Magnetic moments of TlNi3F7 (Imma)

The starting structure is that of NaCu3F7 (C2/c), with Cu replaced by Ni, and Na replaced by Tl.

Method
VASP relaxed the atoms and the lattice in PBE+U, with PBE PAW potentials (F, Ni_pv, Tl_d), a 520 eV cutoff, Gaussian smearing of 0.05 eV, U = 6.2 eV on Ni d and 4×4×4 k-points along the computed cell's own vectors. r2SCAN was run once at that geometry, with no U, from the same starting spins. The spins are collinear and spin–orbit coupling is left out, so no moment has an orbital part. An atom's moment is the part within a sphere round it, so the atoms' moments needn't add up to the cell's. In a test, such moments on V to Ni lay typically 0.2 to 0.4 μB from measured ordered moments. In a test, a search of spin orders like the one below ended with antiparallel spins for three in four known antiferromagnets, and with parallel ones for seven in eight ferromagnets.

Computing times, on virtual CPUs of a shared Intel Xeon server
Method | k-points | Work | Runs | Total CPU time
PBE+U (VASP) | 4×4×4 | 1 cell of 22 atoms, relaxed | 6 | 7.8 h
r2SCAN (VASP) | 4×4×4 | 1 cell of 22 atoms, fixed geometry | 1 | 2.9 h
A total includes any relaxation, mostly from another method's geometry, and further runs for band edges, spin states, other properties or references, whose cells and meshes can differ.

A machine-learned potential finds that the relaxed structure, once disturbed, distorts and gains about 15 meV per atom or more. The PBE+U formation energy is against the pure elements, each relaxed by the same method but with no U on Ni. It includes the fitted corrections of Wang et al. (2021) that the Materials Project uses: −0.462 eV for each F and −2.541 eV for each Ni. In a test on known compounds, such values lay typically 0.05 eV per atom from measured enthalpies, and over 0.18 in one case of ten. It doesn't show whether the crystal is stable against other compounds.

Structure
The crystal is orthorhombic (Imma). Its 22-atom cell in POSCAR format:
TlNi3F7
1.0
6.5757 -3.7416 0.0938
6.5757 3.7416 0.0938
-3.7533 0 5.8461
F Ni Tl
14 6 2
Direct
0.9035 0.0965 0.25
0.0965 0.9035 0.75
0.3142 0.3001 0.0571
0.6999 0.6858 0.4429
0.6858 0.6999 0.9429
0.3001 0.3142 0.5571
0.3313 0.9493 0.162
0.0507 0.6687 0.338
0.0507 0.6687 0.8813
0.3313 0.9493 0.6187
0.9493 0.3313 0.1187
0.6687 0.0507 0.3813
0.9493 0.3313 0.662
0.6687 0.0507 0.838
0.5 0 0.5
0 0.5 0
0 0 0.5
0 0 0
0 0.5 0.5
0.5 0 0
0.5 0.5 0
0.5 0.5 0.5

Spin moments in μB, in the same order of atoms:
PBE+U: 0.00 0.00 0.00 0.00 0.00 0.00 −0.02 0.02 −0.02 0.02 −0.02 0.02 0.02 −0.02 1.84 1.84 1.84 −1.83 −1.85 −1.85 0.00 0.00
r2SCAN: 0.00 0.00 0.00 0.00 0.00 0.00 −0.03 0.04 −0.03 0.04 −0.03 0.04 0.04 −0.03 1.76 1.76 1.75 −1.75 −1.77 −1.77 0.00 0.00

Results
Net spin moment of the 22-atom cell: PBE+U gives 0.00 μB, r2SCAN gives 0.00 μB
Formation energy: PBE+U gives −2.205 eV/atom
Volume: PBE+U gives 13.20 Å³ per atom

In PBE+U the state given has antiparallel spins that cancel, and a gap at the computed k-points. Its spins started with sizes of 3 μB on Ni. The crystal was first relaxed from a start with parallel spins, and two other patterns of signs were then tried at that geometry. The lower lay 9 meV per atom of Ni below the first state, so it was relaxed in its turn and is the one given. The first had parallel spins, with a net moment of 12.00 μB for this cell. So small a difference leaves the true order open. The relaxation kept the symmetry of the atoms and their starting spins. Any distortions of under 0.02 Å were then averaged out. The crystal started in the space group C2/c and ended in Imma. That change may belong to this one state at 0 K, and need not be seen in a sample.